Trigonal Cu3CdZn2S6 from first principles

Cu3CdZn2S6 was built from Mg3CdZn2O6 (P3m1; itself made from ZnO by substitution) by replacing Mg by Cu, then replacing O by S.

Method
r2SCAN: meta-GGA DFT (our DFT code), gave the structure
HSE06: hybrid DFT (VASP), at the r2SCAN geometry
PBEsol: plane-wave DFT (our DFT code), relaxed for itself

Computing times, on virtual CPUs of a shared AMD EPYC server
Method | k-points | One run
r2SCAN (our DFT code) | 9×9×2 | 1.9 min on 1 CPU
PBEsol (our DFT code) | 9×9×2 | 57 s on 1 CPU
HSE06 (VASP) | 8×8×2 | not given
PBEsol+DMFT (w2dynamics) | 10×10×2 | not given
One run is the wall time to compute the 12-atom cell from scratch, at fixed geometry with those k-points, plus any analysis of its bands, orbitals and charges, which differs between methods. HSE06 (VASP) takes its exact exchange from every second k-point along each axis. DMFT's k-points and times are for primitive cells, which can have fewer atoms, and one run covers its bands and all the iterations of its loop.

The formation energy's elemental references include the S8 molecule. HSE06 tends to make a metal's bands too wide and its moments too large, so a GGA is often nearer to measurement. The density of states is a broadened average over interpolated bands, and can be 20% or more from the value at the Fermi level itself.

Structure
Trigonal, P3m1 (No. 156), with a = 3.752 Å, c = 18.952 Å
S 1c (2/3, 1/3, 0.2770), 1b (1/3, 2/3, 0.1116), 1c (2/3, 1/3, 0.6390), 1b (1/3, 2/3, 0.4721), 1c (2/3, 1/3, 0.9522), 1b (1/3, 2/3, 0.7959)
Cu 1b (1/3, 2/3, 0.9916), 1c (2/3, 1/3, 0.8337), 1b (1/3, 2/3, 0.6755)
Zn 1c (2/3, 1/3, 0.1549), 1c (2/3, 1/3, 0.5170)
Cd 1b (1/3, 2/3, 0.3401)

Properties
Formation energy (eV/atom): r2SCAN gives −0.560, PBEsol gives −0.444
Volume per atom (Å³): r2SCAN gives 19.25, PBEsol gives 18.77
Bulk modulus (GPa): PBEsol gives 81
Density of states within 0.4 eV of E_F (states/eV per atom): r2SCAN gives 0.53, HSE06 gives 0.38, PBEsol gives 0.52
Shear modulus (GPa): PBEsol gives 22
Debye temperature from elasticity (K): PBEsol gives 273

It has no band gap in r2SCAN, and the states at the Fermi level are mainly S p and Cu d. It has none in HSE06 either. Dynamical mean-field theory (PBEsol+DMFT in w2dynamics; U = 9.4 eV and J = 0.98 eV on Cu d; a static U of 3 eV on S p) describes the paramagnet at 600 K. Such results depend on U and J, and some true Mott insulators stay metals. The paramagnet is a Fermi liquid. It has a mass enhancement of 1.0 and no large unscreened d moment.

Stability
At 0 K, r2SCAN finds no imaginary vibration at the zone centre.